Relaxed structures: NbSiC2

In NbSiC2, a fraction x of the Nb atoms was replaced by Ta. Every composition used one cell of 16 atoms with 4 of these sites, and the atoms and the lattice relaxed.

TaNbSi2C4 (P-42m), relaxed in PBEsol (VASP):
{"group": "P-42m", "cell": {"a": 4.524, "c": 4.783}, "sites": [["C", "4n", 0.2496, 0.2496, 0.7765], ["Nb", "1b", 0.5, 0.5, 0.5], ["Si", "2e", 0, 0.5, 0], ["Ta", "1c", 0, 0, 0.5]]}
